Magnetic moments of Gd3Co3C (Fd-3m)

The starting structure is that of Nb3Co3C (Fd-3m), with Nb replaced by Gd.

Method
VASP relaxed the atoms and the lattice in PBE+U, with PBE PAW potentials (C, Co, Gd), a 520 eV cutoff, Gaussian smearing of 0.1 eV, U = 6 eV on Gd f and 4×4×4 k-points along the computed cell's own vectors. The spins are collinear and spin–orbit coupling is left out, so no moment has an orbital part. An atom's moment is the part within a sphere round it, so the atoms' moments needn't add up to the cell's. In a test, such moments on V to Ni lay typically 0.2 to 0.4 μB from measured ordered moments. In a test, a search of spin orders like the one below ended with antiparallel spins for three in four known antiferromagnets, and with parallel ones for seven in eight ferromagnets.

Computing times, on virtual CPUs of a shared server
Method | k-points | Work | Runs | Total CPU time
PBE+U (VASP) | 4×4×4 | 1 cell of 28 atoms, relaxed | 3 | 30 h
A total includes any relaxation, mostly from another method's geometry, and further runs for band edges, spin states, other properties or references, whose cells and meshes can differ.

The PBE+U formation energy is against the pure elements, each relaxed by the same method, and has no fitted corrections. In a test on known compounds, such values lay typically 0.05 eV per atom from measured enthalpies, and over 0.18 in one case of ten. It doesn't show whether the crystal is stable against other compounds.

Results
Net spin moment of the 28-atom cell: PBE+U gives 74.26 μB
Formation energy: PBE+U gives −0.067 eV/atom
Volume: PBE+U gives 18.26 Å³ per atom

In PBE+U the state given has antiparallel spins that don't cancel, and no gap or one of under 0.1 eV. Its spins started with sizes of 2.5 μB on Co and 7 μB on Gd. The crystal was first relaxed from a start with the spin of Gd opposed to those of the 3d metals, and one other pattern of signs was then tried at that geometry. The first state is the one given. The other had parallel spins, with a net moment of 98.42 μB for this cell, and lay 71 meV per atom of Co or Gd above it. An order that wasn't tried may lie lower. The relaxation kept the symmetry of the atoms and their starting spins. Any distortions of under 0.02 Å were then averaged out.

Structure
The crystal is cubic (Fd-3m). Its 28-atom cell in POSCAR format:
Gd3Co3C
1.0
0 6.3467 6.3467
6.3467 0 6.3467
6.3467 6.3467 0
C Co Gd
4 12 12
Direct
0.125 0.125 0.125
0.625 0.125 0.125
0.125 0.625 0.125
0.125 0.125 0.625
0.625 0.625 0.625
0.125 0.625 0.625
0.625 0.125 0.625
0.625 0.625 0.125
0.8158 0.8158 0.8158
0.6974 0.4342 0.4342
0.4342 0.6974 0.4342
0.4342 0.4342 0.6974
0.8158 0.5526 0.8158
0.8158 0.8158 0.5526
0.5526 0.8158 0.8158
0.4342 0.4342 0.4342
0.2063 0.7937 0.2063
0.4563 0.0437 0.0437
0.0437 0.4563 0.4563
0.4563 0.0437 0.4563
0.0437 0.0437 0.4563
0.4563 0.4563 0.0437
0.2063 0.2063 0.7937
0.7937 0.2063 0.2063
0.2063 0.7937 0.7937
0.7937 0.7937 0.2063
0.0437 0.4563 0.0437
0.7937 0.2063 0.7937

Spin moments in μB, in the same order of atoms:
PBE+U: −0.12 −0.12 −0.12 −0.12 −1.42 −1.42 −1.42 −1.42 −1.43 −1.43 −1.43 −1.43 −1.43 −1.43 −1.43 −1.43 7.04 7.04 7.04 7.04 7.04 7.04 7.04 7.04 7.04 7.04 7.04 7.04